Trigonal TbAgMn6O8 from first principles

The starting structure is that of NaErPd6O8 (Pm-3), with Er replaced by Tb, Pd replaced by Mn, and Na replaced by Ag.

Method
VASP relaxed the atoms and the lattice in PBE+U, with PBE PAW potentials (O, Mn_pv, Ag, Tb_3), a 520 eV cutoff, Gaussian smearing of 0.05 eV, U = 3.9 eV on Mn d and 4×4×4 k-points along the computed cell's own vectors. r2SCAN was run once at that geometry, with no U, from the same starting spins. The spins are collinear and spin–orbit coupling is left out, so no moment has an orbital part. An atom's moment is the part within a sphere round it, so the atoms' moments needn't add up to the cell's. In a test, such moments on V to Ni lay typically 0.2 to 0.4 μB from measured ordered moments. In a test, a search of spin orders like the one below ended with antiparallel spins for three in four known antiferromagnets, and with parallel ones for seven in eight ferromagnets.

Computing times, on virtual CPUs of a shared server
Method | k-points | Work | Runs | Total CPU time
PBE+U (VASP) | 4×4×4 | 1 cell of 16 atoms, relaxed | 38 | 3.3 h
r2SCAN (VASP) | 4×4×4 | 1 cell of 16 atoms, fixed geometry | 1 | 17 min
A total includes any relaxation, mostly from another method's geometry, and further runs for band edges, spin states, other properties or references, whose cells and meshes can differ.

A machine-learned potential finds that the relaxed structure, once disturbed, distorts and gains about 127 meV per atom or more. The 4f electrons of Tb are frozen in the core, as in Tb³⁺, so no computed moment includes theirs. By Hund's rules the free ion has 9 μB, from spin and orbit together, and a crystal's field can lower that. The PBE+U formation energy is against the pure elements, each relaxed by the same method but with no U on Mn. It includes the fitted corrections of Wang et al. (2021) that the Materials Project uses: −0.687 eV for each O and −1.668 eV for each Mn. In a test on known compounds, such values lay typically 0.05 eV per atom from measured enthalpies, and over 0.18 in one case of ten. It doesn't show whether the crystal is stable against other compounds.

Results
Net spin moment of the 16-atom cell, without the 4f electrons of Tb: PBE+U gives 0.00 μB, r2SCAN gives 0.00 μB
Formation energy: PBE+U gives −1.886 eV/atom
Volume: PBE+U gives 12.94 Å³ per atom

In PBE+U the state given has antiparallel spins that cancel, and a gap at the computed k-points. Its spins started with sizes of 5 μB on Mn. The crystal was first relaxed from a start with parallel spins, and two other patterns of signs were then tried at that geometry. The lower lay 126 meV per atom of Mn below the first state, so it was relaxed in its turn and is the one given. The first had parallel spins, with a net moment of 28.72 μB for this cell. An order that wasn't tried may lie lower. The relaxation kept the symmetry of the atoms and their starting spins. Any distortions of under 0.02 Å were then averaged out. The crystal started in the space group Pm-3 and ended in R3. That change may belong to this one state at 0 K, and need not be seen in a sample.

Structure
The crystal is trigonal (R3). Its 16-atom cell in JSON:
{"lattice_angstrom": [[5.9587, -0.4878, -0.4878], [-0.4878, 5.9587, -0.4878], [-0.4878, -0.4878, 5.9587]], "species": ["O", "O", "O", "O", "O", "O", "O", "O", "Mn", "Mn", "Mn", "Mn", "Mn", "Mn", "Ag", "Tb"], "fractional": [[0.2786, 0.2786, 0.2786], [0.7577, 0.7577, 0.7577], [0.7431, 0.6589, 0.1925], [0.6589, 0.1925, 0.7431], [0.1747, 0.2508, 0.8018], [0.2508, 0.8018, 0.1747], [0.1925, 0.7431, 0.6589], [0.8018, 0.1747, 0.2508], [0.3104, 0.0607, 0.5472], [0.7584, 0.9538, 0.4774], [0.5472, 0.3104, 0.0607], [0.4774, 0.7584, 0.9538], [0.0607, 0.5472, 0.3104], [0.9538, 0.4774, 0.7584], [0.5181, 0.5181, 0.5181], [0.016, 0.016, 0.016]]}

Spin moments in μB, without the 4f electrons of Tb, in the same order of atoms:
PBE+U: 0.04 −0.03 0.00 0.00 0.01 0.01 0.00 0.01 4.53 −4.54 4.53 −4.54 4.53 −4.54 −0.01 0.00
r2SCAN: 0.08 −0.07 0.00 0.00 0.01 0.01 0.00 0.01 4.39 −4.41 4.39 −4.41 4.39 −4.41 −0.02 0.00